Trigonal Ga2B3N4As from first principles

Ga2B3N4As was modelled from Al2B3N4P (R3m; itself made from BN by substitution) by replacing Al by Ga, then replacing P by As.

PBE+D3(BJ): plane-wave DFT (VASP), gave the structure

Computing times, on virtual CPUs of a shared server
Method | k-points | One run
PBE+D3(BJ) (VASP) | 14×14×14 | 4 min on 4 CPUs
r2SCAN+rVV10 (VASP) | 14×14×14 | 8.2 min on 12 CPUs
One run is the wall time to compute the 10-atom cell from scratch, at fixed geometry with those k-points, plus any analysis of its bands, orbitals and charges, which differs between methods.

A machine-learned potential finds that this structure, once disturbed, distorts and gains at least 12 meV per atom. The density of states is a broadened average over interpolated bands, and can be 20% or more from the value at the Fermi level itself.

The crystal is trigonal (R3m). Its primitive cell in POSCAR format:
Ga2B3N4As
1.0
1.3595 2.3548 0
-1.3595 2.3548 0
0 -1.5698 14.779
B N Ga As
3 4 2 1
Direct
0.9847 0.9847 0.9542
0.6047 0.6047 0.8142
0.2246 0.2246 0.6738
0.6396 0.6396 0.9189
0.2598 0.2598 0.7794
0.8804 0.8804 0.6411
0.0188 0.0188 0.0564
0.835 0.835 0.5049
0.3736 0.3736 0.1208
0.4288 0.4288 0.2864

Property | PBE+D3(BJ)
Formation energy (eV/atom) | −0.561
Volume per atom (Å³) | 9.46
Density of states at E_F (states/eV per atom) | 0.14

It has no band gap in PBE+D3(BJ).